Relaxed structures: Hf4Zr4Mo3WIr4

Biaxial strain was applied to Hf4Zr4Mo3WIr4 in the (001) plane. Positive strain is tensile. The atoms and the rest of the lattice relaxed, so that the only stress is the imposed one.

Hf4Zr4Mo3WIr4 (P-43m), -1.5% biaxial strain in the (001) plane, relaxed in r2SCAN:
{"group": "P-42m", "cell": {"a": 6.467, "c": 6.64}, "sites": [["Hf", "4n", 0.2502, 0.2502, 0.7496], ["Ir", "1b", 0.5, 0.5, 0.5], ["Ir", "1c", 0, 0, 0.5], ["Ir", "2e", 0, 0.5, 0], ["Mo", "1d", 0.5, 0.5, 0], ["Mo", "2f", 0, 0.5, 0.5], ["W", "1a", 0, 0, 0], ["Zr", "4n", 0.2505, 0.2505, 0.2506]]}

Hf4Zr4Mo3WIr4 (P-43m), -1.5% biaxial strain in the (001) plane, relaxed in PBEsol:
{"group": "P-42m", "cell": {"a": 6.417, "c": 6.594}, "sites": [["Hf", "4n", 0.2503, 0.2503, 0.7495], ["Ir", "1b", 0.5, 0.5, 0.5], ["Ir", "1c", 0, 0, 0.5], ["Ir", "2e", 0, 0.5, 0], ["Mo", "1d", 0.5, 0.5, 0], ["Mo", "2f", 0, 0.5, 0.5], ["W", "1a", 0, 0, 0], ["Zr", "4n", 0.2505, 0.2505, 0.2506]]}

Hf4Zr4Mo3WIr4 (P-43m), -1.5% biaxial strain in the (001) plane, relaxed in r2SCAN+SOC:
{"group": "P-42m", "cell": {"a": 6.467, "c": 6.641}, "sites": [["Hf", "4n", 0.2503, 0.2503, 0.7495], ["Ir", "1b", 0.5, 0.5, 0.5], ["Ir", "1c", 0, 0, 0.5], ["Ir", "2e", 0, 0.5, 0], ["Mo", "1d", 0.5, 0.5, 0], ["Mo", "2f", 0, 0.5, 0.5], ["W", "1a", 0, 0, 0], ["Zr", "4n", 0.2507, 0.2507, 0.2508]]}

Hf4Zr4Mo3WIr4 (P-43m), -1.5% biaxial strain in the (001) plane, relaxed in HSE06:
{"group": "P-42m", "cell": {"a": 6.455, "c": 6.617}, "sites": [["Hf", "4n", 0.2504, 0.2504, 0.7495], ["Ir", "1b", 0.5, 0.5, 0.5], ["Ir", "1c", 0, 0, 0.5], ["Ir", "2e", 0, 0.5, 0], ["Mo", "1d", 0.5, 0.5, 0], ["Mo", "2f", 0, 0.5, 0.5], ["W", "1a", 0, 0, 0], ["Zr", "4n", 0.2505, 0.2505, 0.2506]]}

Hf4Zr4Mo3WIr4 (P-43m), +1.5% biaxial strain in the (001) plane, relaxed in r2SCAN:
{"group": "P-42m", "cell": {"a": 6.664, "c": 6.5}, "sites": [["Hf", "4n", 0.2503, 0.2503, 0.7499], ["Ir", "1b", 0.5, 0.5, 0.5], ["Ir", "1c", 0, 0, 0.5], ["Ir", "2e", 0, 0.5, 0], ["Mo", "1d", 0.5, 0.5, 0], ["Mo", "2f", 0, 0.5, 0.5], ["W", "1a", 0, 0, 0], ["Zr", "4n", 0.2506, 0.2506, 0.2505]]}

Hf4Zr4Mo3WIr4 (P-43m), +1.5% biaxial strain in the (001) plane, relaxed in PBEsol:
{"group": "P-42m", "cell": {"a": 6.613, "c": 6.445}, "sites": [["Hf", "4n", 0.2504, 0.2504, 0.7497], ["Ir", "1b", 0.5, 0.5, 0.5], ["Ir", "1c", 0, 0, 0.5], ["Ir", "2e", 0, 0.5, 0], ["Mo", "1d", 0.5, 0.5, 0], ["Mo", "2f", 0, 0.5, 0.5], ["W", "1a", 0, 0, 0], ["Zr", "4n", 0.2506, 0.2506, 0.2505]]}

Hf4Zr4Mo3WIr4 (P-43m), +1.5% biaxial strain in the (001) plane, relaxed in r2SCAN+SOC:
{"group": "P-42m", "cell": {"a": 6.664, "c": 6.498}, "sites": [["Hf", "4n", 0.2504, 0.2504, 0.7497], ["Ir", "1b", 0.5, 0.5, 0.5], ["Ir", "1c", 0, 0, 0.5], ["Ir", "2e", 0, 0.5, 0], ["Mo", "1d", 0.5, 0.5, 0], ["Mo", "2f", 0, 0.5, 0.5], ["W", "1a", 0, 0, 0], ["Zr", "4n", 0.2508, 0.2508, 0.2506]]}

Hf4Zr4Mo3WIr4 (P-43m), +1.5% biaxial strain in the (001) plane, relaxed in HSE06:
{"group": "P-42m", "cell": {"a": 6.652, "c": 6.498}, "sites": [["Hf", "4n", 0.2504, 0.2504, 0.7497], ["Ir", "1b", 0.5, 0.5, 0.5], ["Ir", "1c", 0, 0, 0.5], ["Ir", "2e", 0, 0.5, 0], ["Mo", "1d", 0.5, 0.5, 0], ["Mo", "2f", 0, 0.5, 0.5], ["W", "1a", 0, 0, 0], ["Zr", "4n", 0.2506, 0.2506, 0.2505]]}

Hf4Zr4Mo3WIr4 (P-43m), +3% biaxial strain in the (001) plane, relaxed in r2SCAN:
{"group": "P-42m", "cell": {"a": 6.763, "c": 6.438}, "sites": [["Hf", "4n", 0.2503, 0.2503, 0.7499], ["Ir", "1b", 0.5, 0.5, 0.5], ["Ir", "1c", 0, 0, 0.5], ["Ir", "2e", 0, 0.5, 0], ["Mo", "1d", 0.5, 0.5, 0], ["Mo", "2f", 0, 0.5, 0.5], ["W", "1a", 0, 0, 0], ["Zr", "4n", 0.2506, 0.2506, 0.2504]]}

Hf4Zr4Mo3WIr4 (P-43m), +3% biaxial strain in the (001) plane, relaxed in PBEsol:
{"group": "P-42m", "cell": {"a": 6.71, "c": 6.381}, "sites": [["Hf", "4n", 0.2504, 0.2504, 0.7498], ["Ir", "1b", 0.5, 0.5, 0.5], ["Ir", "1c", 0, 0, 0.5], ["Ir", "2e", 0, 0.5, 0], ["Mo", "1d", 0.5, 0.5, 0], ["Mo", "2f", 0, 0.5, 0.5], ["W", "1a", 0, 0, 0], ["Zr", "4n", 0.2506, 0.2506, 0.2504]]}

Hf4Zr4Mo3WIr4 (P-43m), +3% biaxial strain in the (001) plane, relaxed in r2SCAN+SOC:
{"group": "P-42m", "cell": {"a": 6.763, "c": 6.433}, "sites": [["Hf", "4n", 0.2505, 0.2505, 0.7498], ["Ir", "1b", 0.5, 0.5, 0.5], ["Ir", "1c", 0, 0, 0.5], ["Ir", "2e", 0, 0.5, 0], ["Mo", "1d", 0.5, 0.5, 0], ["Mo", "2f", 0, 0.5, 0.5], ["W", "1a", 0, 0, 0], ["Zr", "4n", 0.2508, 0.2508, 0.2505]]}

Hf4Zr4Mo3WIr4 (P-43m), +3% biaxial strain in the (001) plane, relaxed in HSE06:
{"group": "P-42m", "cell": {"a": 6.75, "c": 6.447}, "sites": [["Hf", "4n", 0.2504, 0.2504, 0.7498], ["Ir", "1b", 0.5, 0.5, 0.5], ["Ir", "1c", 0, 0, 0.5], ["Ir", "2e", 0, 0.5, 0], ["Mo", "1d", 0.5, 0.5, 0], ["Mo", "2f", 0, 0.5, 0.5], ["W", "1a", 0, 0, 0], ["Zr", "4n", 0.2506, 0.2506, 0.2505]]}

Hf4Zr4Mo3WIr4 (P-43m), +3% biaxial strain in the (001) plane, other dimensions held, relaxed in r2SCAN:
{"group": "P-42m", "cell": {"a": 6.763, "c": 6.566}, "sites": [["Hf", "4n", 0.2502, 0.2502, 0.7499], ["Ir", "1b", 0.5, 0.5, 0.5], ["Ir", "1c", 0, 0, 0.5], ["Ir", "2e", 0, 0.5, 0], ["Mo", "1d", 0.5, 0.5, 0], ["Mo", "2f", 0, 0.5, 0.5], ["W", "1a", 0, 0, 0], ["Zr", "4n", 0.2505, 0.2505, 0.2504]]}

Hf4Zr4Mo3WIr4 (P-43m), +3% biaxial strain in the (001) plane, other dimensions held, relaxed in PBEsol:
{"group": "P-42m", "cell": {"a": 6.71, "c": 6.515}, "sites": [["Hf", "4n", 0.2503, 0.2503, 0.7498], ["Ir", "1b", 0.5, 0.5, 0.5], ["Ir", "1c", 0, 0, 0.5], ["Ir", "2e", 0, 0.5, 0], ["Mo", "1d", 0.5, 0.5, 0], ["Mo", "2f", 0, 0.5, 0.5], ["W", "1a", 0, 0, 0], ["Zr", "4n", 0.2505, 0.2505, 0.2504]]}

Hf4Zr4Mo3WIr4 (P-43m), +3% biaxial strain in the (001) plane, other dimensions held, relaxed in r2SCAN+SOC:
{"group": "P-42m", "cell": {"a": 6.763, "c": 6.566}, "sites": [["Hf", "4n", 0.2504, 0.2504, 0.7498], ["Ir", "1b", 0.5, 0.5, 0.5], ["Ir", "1c", 0, 0, 0.5], ["Ir", "2e", 0, 0.5, 0], ["Mo", "1d", 0.5, 0.5, 0], ["Mo", "2f", 0, 0.5, 0.5], ["W", "1a", 0, 0, 0], ["Zr", "4n", 0.2508, 0.2508, 0.2506]]}

Hf4Zr4Mo3WIr4 (P-43m), +3% biaxial strain in the (001) plane, other dimensions held, relaxed in HSE06:
{"group": "P-42m", "cell": {"a": 6.75, "c": 6.554}, "sites": [["Hf", "4n", 0.2503, 0.2503, 0.7498], ["Ir", "1b", 0.5, 0.5, 0.5], ["Ir", "1c", 0, 0, 0.5], ["Ir", "2e", 0, 0.5, 0], ["Mo", "1d", 0.5, 0.5, 0], ["Mo", "2f", 0, 0.5, 0.5], ["W", "1a", 0, 0, 0], ["Zr", "4n", 0.2505, 0.2505, 0.2505]]}
